Orthorhombic EuZnSi from first principles

This crystal was built from EuZnGe (Immm) by replacing Ge by Si.

PBEsol: plane-wave DFT (VASP), gave the structure
MACE-MPA-0: machine-learned potential, relaxed for itself

Computing times, on virtual CPUs of a shared Intel Xeon server
Method | k-points | One run
PBEsol (VASP) | 9×9×9 | 3 min on 16 CPUs
MACE-MPA-0 | n/a | under 1 s on 1 CPU
One run is the wall time to compute the 6-atom cell from scratch, at fixed geometry with those k-points, plus any analysis of its bands, orbitals and charges, which differs between methods.

PBEsol: Without U the 4f levels lie too near the Fermi level. The density of states is a broadened average over interpolated bands, and can be 20% or more from the value at the Fermi level itself. The spins were started parallel, and another order may lie lower.

Property | PBEsol | MACE-MPA-0
Formation energy (eV/atom) | −0.553 | −0.476
Spin moment per atom (μB) | 2.32 | n/a
Volume per atom (Å³) | 20.53 | 22.34
Bulk modulus (GPa) | n/a | 54
Density of states at E_F (states/eV per atom) | 1.70 | n/a

It has no band gap in PBEsol, and the states at the Fermi level are mainly Eu f.

At 0 K, MACE-MPA-0 finds no imaginary vibration in a supercell of 48 atoms.

The crystal is orthorhombic (Immm). Its primitive cell in extended XYZ format, in Å:
6
Lattice="-2.0892 3.6431 4.0463 2.0892 -3.6431 4.0463 2.0892 3.6431 -4.0463" pbc="T T T"
Zn 0 2.395 0
Zn 0 4.891 0
Si 0 2.456 4.046
Si 2.089 1.187 0
Eu 0 0 6.049
Eu 0 0 2.044